Relaxed structures: CdAl2S3Se

In CdAl2S3Se, one Se atom in 5 was replaced by P, Cl or Br. All runs used one cell of 35 atoms, in which the atoms and the lattice relaxed.

CdAl2S3Se (P1), relaxed in r2SCAN:
35
Lattice="2.674 8.4541 -5.1623 8.4468 -2.9175 -5.1532 -8.5004 2.7635 -5.1668" pbc="T T T"
Al -0.128 8.352 -12.864
S 4.082 3.897 -11.68
S 1.353 7.115 -11.686
S -1.617 9.581 -11.686
Al 2.773 2.645 -10.325
Cd -0.115 5.531 -10.329
Cd 5.509 5.533 -10.326
Al -2.925 8.33 -10.331
Al 2.699 8.332 -10.328
S -1.602 1.337 -8.961
S 4.022 1.339 -8.958
S -1.677 7.024 -8.964
S 3.948 7.026 -8.96
Se 1.423 3.971 -8.858
Se 7.047 3.973 -8.855
Se -4.276 9.656 -8.865
Al 2.822 -0.1 -7.698
Al -2.876 5.585 -7.704
Al 2.748 5.587 -7.701
S 4.304 -1.337 -6.52
S 1.333 1.129 -6.52
S 6.958 1.131 -6.517
S -7.019 4.346 -6.53
S -1.395 4.347 -6.526
S 4.229 4.349 -6.522
S 1.259 6.816 -6.523
Al 5.649 -0.121 -5.162
Cd -8.488 2.762 -5.173
Cd -2.863 2.764 -5.17
Cd 2.761 2.766 -5.166
Al -0.049 5.564 -5.168
S 1.199 4.258 -3.801
Se -1.326 1.204 -3.699
Se 4.299 1.206 -3.695
Al 0 2.819 -2.541

P substituting for Se in CdAl2S3Se (P1), 1 in 5, spin-polarized, relaxed in r2SCAN:
35
Lattice="2.6415 8.4277 -5.1415 8.4396 -2.9472 -5.1465 -8.525 2.7643 -5.1966" pbc="T T T"
Cd 2.565 8.236 -15.444
Al -0.204 8.313 -12.865
S 4.05 3.816 -11.687
S 1.274 7.087 -11.686
S -1.687 9.555 -11.692
Al 2.728 2.557 -10.336
Cd -0.187 5.455 -10.304
Cd 5.445 5.457 -10.312
Al -2.978 8.308 -10.316
Al 2.634 8.301 -10.341
P 1.542 4.129 -9.054
S -1.642 1.328 -8.979
S 4.007 1.279 -8.978
S -1.713 7.006 -8.97
S 3.885 6.981 -8.978
Se 7 3.925 -8.83
Se -4.329 9.625 -8.837
Al 2.805 -0.134 -7.699
Al -2.893 5.552 -7.719
Al 2.713 5.569 -7.637
S 1.32 1.139 -6.551
S -7.069 4.308 -6.559
S -1.38 4.323 -6.555
S 4.272 -1.372 -6.509
S 6.912 1.095 -6.528
S 4.203 4.331 -6.478
S 1.227 6.813 -6.479
Al 5.623 -0.153 -5.162
Cd -2.868 2.739 -5.202
Cd 2.742 2.735 -5.129
Al -0.081 5.546 -5.146
S 1.173 4.238 -3.784
Se -1.344 1.19 -3.713
Se 4.293 1.177 -3.677
Al -0.028 2.798 -2.527

P substituting for Se in CdAl2S3Se (P1), 1 in 5, spin-polarized, relaxed in PBEsol:
35
Lattice="2.5936 8.3084 -5.1286 8.3229 -2.913 -5.127 -8.4165 2.7337 -5.1933" pbc="T T T"
Cd 2.514 8.124 -15.405
Al -0.223 8.198 -12.841
S 3.955 3.8 -11.675
S 1.259 6.945 -11.683
S -1.706 9.47 -11.691
Al 2.671 2.518 -10.299
Cd -0.198 5.378 -10.281
Cd 5.361 5.374 -10.285
Al -2.955 8.2 -10.293
Al 2.58 8.187 -10.319
P 1.454 4.039 -8.992
S -1.586 1.341 -8.939
S 3.993 1.281 -8.938
S -1.662 6.938 -8.931
S 3.854 6.9 -8.942
Se 6.845 3.834 -8.778
Se -4.335 9.468 -8.794
Al 2.765 -0.135 -7.683
Al -2.868 5.476 -7.707
Al 2.658 5.486 -7.613
S 1.276 1.167 -6.563
S -6.957 4.214 -6.578
S -1.34 4.225 -6.574
S 4.236 -1.398 -6.515
S 6.789 1.119 -6.531
S 4.165 4.23 -6.485
S 1.176 6.768 -6.485
Cd -2.826 2.704 -5.198
Al 5.543 -0.153 -5.143
Cd 2.7 2.697 -5.12
Al -0.089 5.472 -5.136
S 1.194 4.204 -3.759
Se -1.375 1.146 -3.682
Se 4.18 1.129 -3.641
Al -0.03 2.759 -2.523

Cl substituting for Se in CdAl2S3Se (P1), 1 in 5, relaxed in r2SCAN:
35
Lattice="2.6517 8.5626 -5.0905 8.6302 -3.0174 -5.0524 -8.6824 2.8888 -5.0802" pbc="T T T"
Al -0.21 8.511 -12.653
S 4.111 3.907 -11.459
S 1.302 7.269 -11.543
S -1.725 9.74 -11.499
Al 2.911 2.541 -10.17
Cd 5.606 5.568 -10.174
Al 2.665 8.457 -10.203
Cd 11.193 5.533 -10.109
Al -3.086 8.546 -10.135
Cd -0.237 5.745 -10.025
S 3.93 7.063 -8.897
S 4.128 1.288 -8.79
S -1.706 1.425 -8.82
Cl 1.774 3.955 -8.713
Se 7.167 3.988 -8.74
S -1.87 7.296 -8.72
Se -4.491 9.886 -8.741
Al 2.854 -0.116 -7.554
Al -2.991 5.723 -7.583
Al 2.826 5.687 -7.54
S -1.477 4.439 -6.474
S 1.222 6.835 -6.496
S 4.36 -1.352 -6.418
S 7.083 1.106 -6.402
S 1.374 1.161 -6.417
S 4.264 4.402 -6.414
S -7.263 4.519 -6.357
Al 5.736 -0.131 -5.093
Cd -2.882 2.795 -5.08
Al -0.11 5.62 -5.107
Cd 2.784 2.802 -5.035
S 1.163 4.319 -3.754
Se -1.316 1.227 -3.626
Se 4.365 1.214 -3.641
Al -0.042 2.896 -2.478

Cl substituting for Se in CdAl2S3Se (P1), 1 in 5, relaxed in PBEsol:
35
Lattice="2.6132 8.4429 -5.0805 8.5183 -2.9845 -5.0511 -8.5616 2.8543 -5.0631" pbc="T T T"
Al -0.204 8.381 -12.624
S 4.049 3.889 -11.47
S 1.304 7.104 -11.521
S -1.719 9.642 -11.496
Al 2.882 2.501 -10.159
Al 2.635 8.337 -10.17
Cd 11.049 5.448 -10.095
Cd 5.533 5.488 -10.146
Al -3.046 8.427 -10.115
Cd -0.263 5.683 -10.045
S -1.628 1.422 -8.765
Cl 1.694 3.948 -8.752
S 3.941 7.005 -8.844
S 4.12 1.297 -8.744
Se 7.022 3.888 -8.693
S -1.789 7.205 -8.691
Se -4.472 9.715 -8.687
Al -2.944 5.636 -7.564
Al 2.823 -0.123 -7.541
Al 2.784 5.624 -7.525
S -1.427 4.332 -6.482
S 1.175 6.792 -6.499
S 4.339 -1.382 -6.43
S 6.991 1.115 -6.398
S 1.33 1.178 -6.436
S 4.217 4.295 -6.432
S -7.134 4.401 -6.375
Al 5.662 -0.14 -5.067
Cd -2.847 2.767 -5.065
Al -0.109 5.544 -5.089
Cd 2.74 2.757 -5.033
S 1.197 4.284 -3.721
Se -1.346 1.183 -3.595
Se 4.257 1.163 -3.609
Al -0.031 2.846 -2.481

Br substituting for Se in CdAl2S3Se (P1), 1 in 5, relaxed in r2SCAN:
35
Lattice="2.7716 8.6578 -5.0632 8.5966 -2.9471 -5.069 -8.6414 2.7809 -5.0612" pbc="T T T"
Al -0.05 8.555 -12.605
S 4.177 3.943 -11.457
S 1.496 7.332 -11.508
S -1.569 9.756 -11.433
Cd -0.359 5.846 -10.467
Al 2.933 2.564 -10.215
Cd 5.666 5.631 -10.161
Cd 11.315 5.693 -10.104
Al -2.927 8.528 -10.092
S 4.119 1.338 -8.777
S -1.648 1.365 -8.778
Br 1.614 4.142 -8.772
S 4.061 7.169 -8.818
S -1.701 7.205 -8.725
Se -4.292 9.885 -8.673
Se 7.26 4.112 -8.65
Al 2.877 -0.105 -7.542
Al -2.882 5.69 -7.548
Al 2.915 5.825 -7.461
S 4.355 -1.358 -6.391
S 7.035 1.081 -6.444
S 1.408 1.172 -6.396
S -1.387 4.452 -6.381
S 4.337 4.498 -6.367
S 1.298 6.929 -6.391
S -7.18 4.395 -6.35
Al 0.057 -0.106 -5.093
Al 5.72 -0.129 -5.074
Cd -2.864 2.781 -5.083
Cd 2.839 2.841 -5.048
Al -0.023 5.661 -5.032
S 1.227 4.326 -3.694
Se -1.298 1.209 -3.625
Se 4.426 1.277 -3.613
Al 0.001 2.858 -2.494

Br substituting for Se in CdAl2S3Se (P1), 1 in 5, relaxed in PBEsol:
35
Lattice="2.6985 8.5112 -5.0643 8.4931 -2.9327 -5.0635 -8.5394 2.7737 -5.063" pbc="T T T"
Cd 2.604 8.34 -15.149
Al -0.104 8.42 -12.611
S 4.094 3.916 -11.482
S 1.429 7.156 -11.522
S -1.62 9.66 -11.468
Cd -0.333 5.738 -10.354
Al 2.893 2.503 -10.219
Al 2.741 8.404 -10.151
Cd 5.568 5.533 -10.148
Al -2.931 8.412 -10.098
S -1.594 1.382 -8.753
Br 1.537 4.057 -8.77
S 4.021 7.073 -8.805
S 4.108 1.33 -8.75
S -1.662 7.133 -8.713
Se 7.083 3.987 -8.636
Se -4.331 9.71 -8.647
Al -2.868 5.612 -7.553
Al 2.837 -0.116 -7.541
Al 2.851 5.731 -7.453
S 4.33 -1.388 -6.415
S 6.949 1.103 -6.446
S 1.353 1.183 -6.425
S -7.081 4.299 -6.398
S -1.366 4.344 -6.42
S 4.274 4.366 -6.395
S 1.228 6.868 -6.417
Al 5.651 -0.136 -5.065
Cd -2.839 2.754 -5.077
Cd 2.78 2.784 -5.046
Al -0.051 5.576 -5.038
S 1.238 4.287 -3.684
Se -1.341 1.168 -3.601
Se 4.306 1.212 -3.592
Al -0.004 2.815 -2.501
